Relaxed structures: Mg5Rh4Ga2

One point defect at a time was put into Mg5Rh4Ga2: Ga vacancy; Rh vacancy (11-fold site). The perfect cell has 33 atoms. Its lattice was held, and the atoms relaxed.

Mg5Rh4Ga2 (P-1), relaxed in PBEsol:
{"group": "P-1", "cell": {"a": 2.984, "b": 7.928, "c": 8.456, "alpha": 62.82, "beta": 81.12, "gamma": 83.18}, "sites": [["Ga", "2i", 0.0573, 0.5605, 0.8175], ["Mg", "1a", 0, 0, 0], ["Mg", "2i", 0.0592, 0.0441, 0.3168], ["Mg", "2i", 0.2773, 0.6477, 0.337], ["Rh", "2i", 0.3994, 0.2552, 0.4427], ["Rh", "2i", 0.4524, 0.7073, 0.9763]]}

Mg5Rh4Ga2 (P-1), relaxed in r2SCAN+D3(BJ):
{"group": "P-1", "cell": {"a": 2.985, "b": 7.882, "c": 8.408, "alpha": 62.78, "beta": 81.04, "gamma": 83.22}, "sites": [["Ga", "2i", 0.0579, 0.5601, 0.817], ["Mg", "1a", 0, 0, 0], ["Mg", "2i", 0.0605, 0.0439, 0.3164], ["Mg", "2i", 0.2799, 0.6479, 0.3368], ["Rh", "2i", 0.3992, 0.2538, 0.4439], ["Rh", "2i", 0.4529, 0.7087, 0.976]]}

A neutral Ga vacancy in Mg5Rh4Ga2 (P-1), 33-atom cell, relaxed in r2SCAN:
32
Lattice="0.3671 -4.1434 7.4686 3.9972 7.8648 0.0081 -9.0134 0.0396 -0.0005" pbc="T T T"
Rh -1.064 2.406 0.122
Rh -7.003 2.486 0.124
Mg -2.364 7.811 0.127
Mg 0.646 7.773 0.138
Mg 3.638 7.752 0.132
Rh -3.939 2.463 0.169
Ga 0.5 4.116 1.327
Ga -5.457 4.168 1.333
Ga -2.451 4.169 1.269
Mg 0.678 1.517 2.339
Mg -5.29 1.559 2.322
Mg -2.296 1.575 2.343
Mg 1.933 6.313 2.502
Mg -4.07 6.389 2.581
Mg -1.074 6.36 2.57
Rh -3.886 3.724 3.282
Rh -0.91 3.708 3.324
Rh 2.095 3.668 3.276
Rh -0.755 0.042 4.146
Rh -3.627 0.085 4.092
Rh -6.669 0.105 4.199
Mg -6.519 -2.607 4.991
Mg -0.533 -2.615 4.966
Mg -3.447 -2.517 5.002
Mg -2.22 2.089 5.144
Mg -5.218 2.226 5.065
Mg 0.751 2.197 5.074
Ga 0.776 -0.381 6.086
Ga -5.028 -0.344 6.088
Rh 2.397 1.346 7.266
Rh -3.589 1.436 7.337
Rh -0.606 1.428 7.322

A neutral Ga vacancy in Mg5Rh4Ga2 (P-1), 33-atom cell, relaxed in PBEsol:
32
Lattice="0.3553 -4.1425 7.4718 3.9647 7.8519 -0.0028 -8.9518 0.0454 0.014" pbc="T T T"
Rh -1.081 2.401 0.108
Rh -6.968 2.485 0.139
Mg 3.631 7.746 0.103
Mg -2.331 7.807 0.113
Mg 0.652 7.765 0.116
Rh -3.929 2.46 0.182
Ga 0.487 4.103 1.324
Ga -5.427 4.165 1.344
Ga -2.438 4.16 1.279
Mg 0.657 1.511 2.344
Mg -5.269 1.558 2.339
Mg -2.291 1.571 2.348
Mg 1.904 6.302 2.487
Mg -4.058 6.382 2.578
Mg -1.079 6.353 2.565
Rh -3.863 3.72 3.29
Rh -0.907 3.708 3.329
Rh 2.071 3.662 3.274
Rh -3.611 0.086 4.108
Rh -0.775 0.033 4.16
Rh -6.637 0.104 4.211
Mg -6.459 -2.598 5.006
Mg -0.51 -2.618 4.963
Mg -3.397 -2.496 5.021
Mg -2.217 2.094 5.146
Mg -5.197 2.225 5.073
Mg 0.731 2.192 5.072
Ga 0.758 -0.383 6.088
Ga -5.01 -0.341 6.101
Rh 2.369 1.331 7.263
Rh -3.572 1.421 7.339
Rh -0.617 1.411 7.32

A neutral Rh vacancy (11-fold site) in Mg5Rh4Ga2 (P-1), 33-atom cell, relaxed in r2SCAN:
32
Lattice="0.3671 -4.1434 7.4686 3.9972 7.8648 0.0081 -9.0134 0.0396 -0.0005" pbc="T T T"
Rh -6.992 2.46 0.142
Mg 0.641 7.795 0.098
Mg 3.654 7.762 0.093
Rh -0.973 2.434 0.168
Rh -3.992 2.476 0.207
Mg -2.376 7.768 0.171
Ga -2.445 4.19 1.343
Ga 0.56 4.147 1.361
Ga -5.537 4.165 1.419
Mg -5.285 1.523 2.329
Mg 0.723 1.526 2.299
Mg -2.294 1.566 2.33
Mg -4.075 6.369 2.544
Mg 1.929 6.423 2.488
Mg -1.047 6.343 2.563
Rh -3.934 3.696 3.267
Rh -0.885 3.687 3.29
Rh -3.638 0.095 4.143
Rh -0.65 0.093 4.122
Rh -6.649 0.113 4.154
Mg -0.544 -2.638 4.926
Mg -6.623 -2.641 4.983
Mg -3.712 -2.568 5.045
Mg 0.813 2.229 5.045
Mg -5.143 2.196 5.1
Mg -2.186 2.21 5.104
Ga -5.129 -0.357 6.108
Ga -2.113 -0.412 6.081
Ga 0.875 -0.386 6.079
Rh -3.598 1.377 7.289
Rh -0.597 1.38 7.263
Rh 2.403 1.368 7.302

A neutral Rh vacancy (11-fold site) in Mg5Rh4Ga2 (P-1), 33-atom cell, relaxed in PBEsol:
32
Lattice="0.3553 -4.1425 7.4718 3.9647 7.8519 -0.0028 -8.9518 0.0454 0.014" pbc="T T T"
Mg 0.647 7.789 0.081
Mg 3.64 7.754 0.073
Rh -0.974 2.431 0.168
Rh -6.952 2.461 0.156
Rh -3.974 2.476 0.214
Mg -2.347 7.765 0.154
Ga -2.433 4.183 1.345
Ga 0.552 4.138 1.364
Ga -5.504 4.159 1.433
Mg -5.262 1.525 2.342
Mg 0.71 1.527 2.306
Mg -2.288 1.56 2.336
Mg -4.059 6.362 2.543
Mg 1.901 6.413 2.479
Mg -1.056 6.334 2.559
Rh -3.901 3.688 3.276
Rh -0.894 3.683 3.292
Rh -0.656 0.087 4.128
Rh -6.617 0.111 4.165
Rh -3.627 0.094 4.152
Mg -0.543 -2.644 4.92
Mg -6.572 -2.63 5
Mg -3.673 -2.565 5.047
Mg 0.797 2.227 5.042
Mg -5.126 2.195 5.107
Mg -2.186 2.208 5.106
Ga -5.107 -0.357 6.117
Ga -2.111 -0.408 6.089
Ga 0.857 -0.39 6.081
Rh -3.587 1.369 7.299
Rh -0.6 1.371 7.268
Rh 2.377 1.357 7.302

A neutral Rh vacancy (11-fold site) in Mg5Rh4Ga2 (P-1), 33-atom cell, relaxed in r2SCAN+D3(BJ):
32
Lattice="0.3628 -4.1174 7.4238 3.9606 7.8047 0.0015 -8.9548 0.0513 0.0085" pbc="T T T"
Rh -6.96 2.441 0.147
Mg 0.651 7.75 0.089
Mg 3.645 7.711 0.081
Rh -0.98 2.408 0.168
Rh -3.981 2.457 0.214
Mg -2.347 7.723 0.166
Ga -2.435 4.166 1.341
Ga -5.52 4.143 1.428
Ga 0.553 4.118 1.358
Mg -5.259 1.516 2.323
Mg 0.718 1.513 2.288
Mg -2.284 1.553 2.32
Mg -4.063 6.329 2.524
Mg -1.054 6.299 2.542
Mg 1.901 6.373 2.465
Rh -3.915 3.667 3.259
Rh -0.882 3.656 3.279
Rh -6.615 0.121 4.128
Rh -3.624 0.103 4.114
Rh -0.654 0.097 4.089
Mg -0.557 -2.632 4.887
Mg -6.586 -2.615 4.965
Mg -3.688 -2.548 5.02
Mg 0.808 2.223 5.011
Mg -5.122 2.191 5.075
Mg -2.181 2.202 5.08
Ga -2.108 -0.411 6.043
Ga 0.857 -0.392 6.037
Ga -5.104 -0.353 6.074
Rh -3.582 1.374 7.25
Rh -0.594 1.375 7.218
Rh 2.383 1.36 7.25
